Relaxed structures: Fe7Co5Ni2

Shear strain was applied to Fe7Co5Ni2 between [100] and [001]. The strain is the decrease of the right angle between them, in hundredths of a radian. Indices refer to the conventional cell of the ordered crystal (Cmmm). On the cubic axes of the simpler crystal in which Co and Ni aren't told apart, [001] is of the type <100> and [100] is of the type <110>. Only the atoms relaxed in the strained cells.

Fe7Co5Ni2 (Cmmm), +2.25% shear strain between [100] and [001], spin-polarized, relaxed in PBE:
{"group": "C2/m", "cell": {"a": 4.018, "b": 28.127, "c": 2.858, "beta": 91.29}, "sites": [["Co", "2c", 0, 0, 0.5], ["Co", "4h", 0, 0.1437, 0.5], ["Co", "4h", 0, 0.4288, 0.5], ["Fe", "2b", 0, 0.5, 0], ["Fe", "4g", 0, 0.0716, 0], ["Fe", "4g", 0, 0.2154, 0], ["Fe", "4g", 0, 0.3583, 0], ["Ni", "4h", 0, 0.2879, 0.5]]}

Fe7Co5Ni2 (Cmmm), +4.5% shear strain between [100] and [001], spin-polarized, relaxed in PBE:
{"group": "C2/m", "cell": {"a": 4.019, "b": 28.127, "c": 2.859, "beta": 92.58}, "sites": [["Co", "2c", 0, 0, 0.5], ["Co", "4h", 0, 0.1437, 0.5], ["Co", "4h", 0, 0.4288, 0.5], ["Fe", "2b", 0, 0.5, 0], ["Fe", "4g", 0, 0.0716, 0], ["Fe", "4g", 0, 0.2156, 0], ["Fe", "4g", 0, 0.3584, 0], ["Ni", "4h", 0, 0.2881, 0.5]]}

Fe7Co5Ni2 (Cmmm), +6.75% shear strain between [100] and [001], spin-polarized, relaxed in PBE:
{"group": "C2/m", "cell": {"a": 4.02, "b": 28.127, "c": 2.86, "beta": 93.87}, "sites": [["Co", "2c", 0, 0, 0.5], ["Co", "4h", 0, 0.1437, 0.5], ["Co", "4h", 0, 0.4288, 0.5], ["Fe", "2b", 0, 0.5, 0], ["Fe", "4g", 0, 0.0716, 0], ["Fe", "4g", 0, 0.2157, 0], ["Fe", "4g", 0, 0.3584, 0], ["Ni", "4h", 0, 0.2883, 0.5]]}
